Relaxed structures: Pb2ZrSnO6

Biaxial strain was applied to Pb2ZrSnO6 in the (100) plane. Positive strain is tensile. Indices refer to the conventional cell of the ordered crystal (Amm2). On the tetragonal axes of the simpler crystal in which Sn and Zr aren't told apart, (100) is of the type {100}. The atoms and the rest of the lattice relaxed, so that the only stress is the imposed one.

Pb2ZrSnO6 (Amm2), -0.75% biaxial strain in the (100) plane, relaxed in PBEsol (VASP):
{"group": "Amm2", "cell": {"a": 4.149, "b": 8.148, "c": 8.241}, "sites": [["O", "2a", 0, 0, 0.0076], ["O", "2a", 0, 0, 0.5009], ["O", "2b", 0.5, 0, 0.2316], ["O", "2b", 0.5, 0, 0.7349], ["O", "4e", 0.5, 0.2485, 0.0018], ["Pb", "4d", 0, 0.248, 0.6905], ["Sn", "2b", 0.5, 0, 0.977], ["Zr", "2b", 0.5, 0, 0.4731]]}

Pb2ZrSnO6 (Amm2), -1.5% biaxial strain in the (100) plane, relaxed in PBEsol (VASP):
{"group": "Amm2", "cell": {"a": 4.171, "b": 8.086, "c": 8.179}, "sites": [["O", "2a", 0, 0, 0.0063], ["O", "2a", 0, 0, 0.4993], ["O", "2b", 0.5, 0, 0.2312], ["O", "2b", 0.5, 0, 0.7345], ["O", "4e", 0.5, 0.2483, 0.0018], ["Pb", "4d", 0, 0.2487, 0.6919], ["Sn", "2b", 0.5, 0, 0.9772], ["Zr", "2b", 0.5, 0, 0.474]]}

Pb2ZrSnO6 (Amm2), -2.25% biaxial strain in the (100) plane, relaxed in PBEsol (VASP):
{"group": "Amm2", "cell": {"a": 4.193, "b": 8.025, "c": 8.116}, "sites": [["O", "2a", 0, 0, 0.0049], ["O", "2a", 0, 0, 0.498], ["O", "2b", 0.5, 0, 0.2308], ["O", "2b", 0.5, 0, 0.7341], ["O", "4e", 0.5, 0.2482, 0.0018], ["Pb", "4d", 0, 0.249, 0.6933], ["Sn", "2b", 0.5, 0, 0.9773], ["Zr", "2b", 0.5, 0, 0.4746]]}

Pb2ZrSnO6 (Amm2), -2.25% biaxial strain in the (100) plane, other dimensions held, relaxed in PBEsol (VASP):
{"group": "Amm2", "cell": {"a": 4.127, "b": 8.025, "c": 8.116}, "sites": [["O", "2a", 0, 0, 0.0048], ["O", "2a", 0, 0, 0.4995], ["O", "2b", 0.5, 0, 0.23], ["O", "2b", 0.5, 0, 0.7336], ["O", "4e", 0.5, 0.2483, 0.001], ["Pb", "4d", 0, 0.2483, 0.6951], ["Sn", "2b", 0.5, 0, 0.9765], ["Zr", "2b", 0.5, 0, 0.4733]]}
